Relaxed structures: HfRh2Zn

One point defect at a time was put into HfRh2Zn: Zn vacancy; Rh-on-Hf antisite; H interstitial. The perfect cell has 32 atoms. Its lattice was held, and the atoms relaxed.

A neutral Zn vacancy in HfRh2Zn (Fm-3m), 32-atom cell, relaxed in r2SCAN:
{"group": "Fm-3m", "cell": {"a": 12.454}, "sites": [["Hf", "8c", 0.25, 0.25, 0.25], ["Hf", "24e", 0, 0, 0.2521], ["Rh", "32f", 0.1248, 0.1248, 0.1248], ["Rh", "32f", 0.1249, 0.1249, 0.3751], ["Zn", "4a", 0, 0, 0], ["Zn", "24d", 0, 0.25, 0.25]]}

A neutral Zn vacancy in HfRh2Zn (Fm-3m), 32-atom cell, relaxed in PBEsol:
{"group": "Fm-3m", "cell": {"a": 12.394}, "sites": [["Hf", "8c", 0.25, 0.25, 0.25], ["Hf", "24e", 0, 0, 0.252], ["Rh", "32f", 0.1247, 0.1247, 0.3753], ["Rh", "32f", 0.1248, 0.1248, 0.1248], ["Zn", "4a", 0, 0, 0], ["Zn", "24d", 0, 0.25, 0.25]]}

A neutral Rh-on-Hf antisite in HfRh2Zn (Fm-3m), 32-atom cell, relaxed in r2SCAN:
{"group": "Fm-3m", "cell": {"a": 12.454}, "sites": [["Hf", "4b", 0, 0, 0.5], ["Hf", "24d", 0, 0.25, 0.25], ["Rh", "4a", 0, 0, 0], ["Rh", "32f", 0.1237, 0.1237, 0.1237], ["Rh", "32f", 0.1248, 0.1248, 0.3752], ["Zn", "8c", 0.25, 0.25, 0.25], ["Zn", "24e", 0, 0, 0.2467]]}

A neutral Rh-on-Hf antisite in HfRh2Zn (Fm-3m), 32-atom cell, relaxed in PBEsol:
{"group": "Fm-3m", "cell": {"a": 12.394}, "sites": [["Hf", "4b", 0, 0, 0.5], ["Hf", "24d", 0, 0.25, 0.25], ["Rh", "4a", 0, 0, 0], ["Rh", "32f", 0.1236, 0.1236, 0.1236], ["Rh", "32f", 0.1248, 0.1248, 0.3752], ["Zn", "8c", 0.25, 0.25, 0.25], ["Zn", "24e", 0, 0, 0.247]]}

A neutral H interstitial in HfRh2Zn (Fm-3m), 32-atom cell, relaxed in r2SCAN:
{"group": "Imm2", "cell": {"a": 8.806, "b": 12.454, "c": 8.806}, "sites": [["H", "2b", 0, 0.5, 0.7388], ["Hf", "4c", 0.2485, 0, 0.2465], ["Hf", "4c", 0.249, 0, 0.7464], ["Hf", "4d", 0, 0.248, 0.4943], ["Hf", "4d", 0, 0.248, 0.9987], ["Rh", "4d", 0, 0.1234, 0.2465], ["Rh", "4d", 0, 0.1248, 0.7465], ["Rh", "4d", 0, 0.3653, 0.7465], ["Rh", "4d", 0, 0.3745, 0.2464], ["Rh", "8e", 0.2489, 0.375, 0.9956], ["Rh", "8e", 0.249, 0.3749, 0.4973], ["Zn", "2a", 0, 0, 0.4978], ["Zn", "2a", 0, 0, 0.9952], ["Zn", "2b", 0, 0.5, 0.0019], ["Zn", "2b", 0, 0.5, 0.4898], ["Zn", "8e", 0.2485, 0.2512, 0.2465]]}

A neutral H interstitial in HfRh2Zn (Fm-3m), 32-atom cell, relaxed in PBEsol:
{"group": "Imm2", "cell": {"a": 8.764, "b": 12.394, "c": 8.764}, "sites": [["H", "2b", 0, 0.5, 0.7257], ["Hf", "4c", 0.2489, 0, 0.7467], ["Hf", "4c", 0.2489, 0, 0.2471], ["Hf", "4d", 0, 0.2479, 0.9995], ["Hf", "4d", 0, 0.248, 0.4945], ["Rh", "4d", 0, 0.1232, 0.247], ["Rh", "4d", 0, 0.1249, 0.747], ["Rh", "4d", 0, 0.3651, 0.7471], ["Rh", "4d", 0, 0.3747, 0.2466], ["Rh", "8e", 0.2488, 0.375, 0.9961], ["Rh", "8e", 0.2491, 0.3749, 0.4978], ["Zn", "2a", 0, 0, 0.4984], ["Zn", "2a", 0, 0, 0.9956], ["Zn", "2b", 0, 0.5, 0.0002], ["Zn", "2b", 0, 0.5, 0.4895], ["Zn", "8e", 0.2482, 0.2512, 0.2469]]}
